Relaxed structures: AgCu5Sn2

The amount of Ga in AgCu5Sn2 was varied, by putting it in place of one Sn atom (site 1 of 2) in cells of 32 and 16 atoms. In each cell the atoms and the lattice relaxed.

AgCu5Sn2 (Pmm2), relaxed in rSCAN (VASP):
{"group": "Pmm2", "cell": {"a": 4.324, "b": 5.795, "c": 4.768}, "sites": [["Ag", "1b", 0, 0.5, 0.7015], ["Cu", "1c", 0.5, 0, 0.317], ["Cu", "2g", 0, 0.2285, 0.1646], ["Cu", "2h", 0.5, 0.2274, 0.8459], ["Sn", "1a", 0, 0, 0.6593], ["Sn", "1d", 0.5, 0.5, 0.3013]]}

Ga substituting for Sn (site 1 of 2) in AgCu5Sn2 (Pmm2), 12.5% Ga, relaxed in PBE (VASP):
{"group": "Imm2", "cell": {"a": 8.756, "b": 11.5, "c": 9.71}, "sites": [["Ag", "4c", 0.242, 0.5, 0.8997], ["Ag", "4c", 0.2488, 0, 0.9094], ["Cu", "4d", 0, 0.1288, 0.8246], ["Cu", "4d", 0, 0.142, 0.3244], ["Cu", "4d", 0, 0.2458, 0.5944], ["Cu", "4d", 0, 0.261, 0.0901], ["Cu", "4d", 0, 0.3593, 0.8292], ["Cu", "4d", 0, 0.377, 0.32], ["Cu", "8e", 0.2444, 0.3775, 0.1658], ["Cu", "8e", 0.2491, 0.1421, 0.1706], ["Ga", "2b", 0, 0.5, 0.0927], ["Sn", "2a", 0, 0, 0.1028], ["Sn", "2a", 0, 0, 0.5868], ["Sn", "2b", 0, 0.5, 0.6049], ["Sn", "8e", 0.2485, 0.2523, 0.4209]]}

Ga substituting for Sn (site 1 of 2) in AgCu5Sn2 (Pmm2), 25% Ga, relaxed in PBE (VASP):
{"group": "Fmm2", "cell": {"a": 8.73, "b": 11.402, "c": 9.683}, "sites": [["Ag", "8d", 0.2197, 0, 0.6598], ["Cu", "8c", 0, 0.1174, 0.0836], ["Cu", "8c", 0, 0.1543, 0.5604], ["Cu", "8c", 0, 0.2345, 0.8343], ["Cu", "16e", 0.2431, 0.1274, 0.919], ["Ga", "4a", 0, 0, 0.8617], ["Sn", "4a", 0, 0, 0.3454], ["Sn", "8b", 0.25, 0.25, 0.1703]]}

Ga substituting for Sn (site 1 of 2) in AgCu5Sn2 (Pmm2), 25% Ga, relaxed in rSCAN (VASP):
{"group": "Fmm2", "cell": {"a": 8.617, "b": 11.255, "c": 9.566}, "sites": [["Ag", "8d", 0.2133, 0, 0.6601], ["Cu", "8c", 0, 0.1157, 0.0882], ["Cu", "8c", 0, 0.1594, 0.5554], ["Cu", "8c", 0, 0.2312, 0.8301], ["Cu", "16e", 0.242, 0.1278, 0.9192], ["Ga", "4a", 0, 0, 0.8679], ["Sn", "4a", 0, 0, 0.3478], ["Sn", "8b", 0.25, 0.25, 0.1698]]}
